Orthorhombic Pr3Co4Al4 from first principles

The starting structure is that of Ba3Pt4Al4 (Cmcm), with Ba replaced by Pr, and Pt replaced by Co.

VASP relaxed the atoms and the lattice in PBE, with PBE PAW potentials (Al, Co, Pr_3), a 520 eV cutoff, Gaussian smearing of 0.1 eV and 4×4×3 k-points along the computed cell's own vectors. The spins are collinear and spin–orbit coupling is left out, so no moment has an orbital part. An atom's moment is the part within a sphere round it, so the atoms' moments needn't add up to the cell's.

Computing times, on virtual CPUs of a shared Intel Xeon server
Method | k-points | Work | Runs | Total CPU time
PBE (VASP) | 4×4×3 | 1 cell of 22 atoms, relaxed | 5 | 5.2 h
A total includes any relaxation, mostly from another method's geometry, and further runs for band edges, spin states, other properties or references, whose cells and meshes can differ.

The 4f electrons of Pr are frozen in the core, as in Pr³⁺, so no computed moment includes theirs. By Hund's rules the free ion has 3.2 μB, from spin and orbit together, and a crystal's field can lower that. The PBE formation energy is against the pure elements, each relaxed by the same method, and has no fitted corrections. In a test on known compounds, such values lay typically 0.05 eV per atom from measured enthalpies, and over 0.18 in one case of ten. It doesn't show whether the crystal is stable against other compounds.

The crystal is orthorhombic, Cmcm (No. 63), with a = 10.707 Å, b = 7.480 Å, c = 10.423 Å. These and the sites are of the conventional cell, and the computed one has 22 atoms.

Element | Site | Position | Spin moment in PBE, without the 4f electrons of Pr (μB)
Al | 8g | 0.3664, 0.2012, 1/4 | 0.00
Al | 8f | 0, 0.4461, 0.1194 | 0.00
Co | 8g | 0.1833, 0.3837, 1/4 | 0.00
Co | 8f | 0, 0.2291, 0.5517 | 0.00
Pr | 8e | 0.2270, 0, 0 | 0.00
Pr | 4c | 0, 0.0768, 1/4 | 0.00

Net spin moment of the 22-atom cell, without the 4f electrons of Pr: PBE gives 0.00 μB
Formation energy: PBE gives −0.231 eV/atom
Volume: PBE gives 18.97 Å³ per atom

In PBE the state given has no atom with a moment of 0.1 μB or more, and no gap or one of under 0.1 eV. Its spins started with sizes of 2.5 μB on Co. The crystal was first relaxed from a start with parallel spins, and two other patterns of signs were then tried at that geometry. Both ended with much the same moments as the first. An order that wasn't tried may lie lower. The relaxation kept the symmetry of the atoms and their starting spins. Any distortions of under 0.02 Å were then averaged out.